Computed properties of WAs2 (P63/mmc)

This crystal was built from WN2 (P63/mmc) by replacing N by As.

PBE: plane-wave DFT (Quantum ESPRESSO), gave the structure
PBEsol+SOC: plane-wave DFT (VASP), relaxed for itself
MACE-MPA-0: machine-learned potential, relaxed for itself

Computing times, on virtual CPUs of a shared server
Method | k-points | One run
PBE (Quantum ESPRESSO) | 9×9×3 | 5.2 min on 2 CPUs
PBEsol+SOC (VASP) | 9×9×3 | not given
MACE-MPA-0 | n/a | under 1 s on 1 CPU
One run is the wall time to compute the 6-atom cell from scratch, at fixed geometry with those k-points, plus any analysis of its bands, orbitals and charges, which differs between methods.

The crystal is hexagonal (P63/mmc). Its primitive cell in fractional coordinates:
a, b, c = 3.511, 3.511, 11.046 Å; α, β, γ = 90°, 90°, 120°
As 0 0 0.8883
As 0 0 0.1117
As 0 0 0.3883
As 0 0 0.6117
W 0.3333 0.6667 0.75
W 0.6667 0.3333 0.25

At 0 K, PBE finds no imaginary vibration at the zone centre. In PBE it is unstable against its elements.

Formation energy (eV/atom): PBE gives 0.049, MACE-MPA-0 gives −0.054
Volume per atom (Å³): PBE gives 19.66, PBEsol+SOC gives 18.96, MACE-MPA-0 gives 18.88
Bulk modulus (GPa): MACE-MPA-0 gives 118
Highest TO phonon at Γ (cm⁻¹): PBE gives 321, MACE-MPA-0 gives 280

It has no band gap in PBE.

A sample of this composition has been made, with a cell that fits C2/m (Taylor et al., 1965).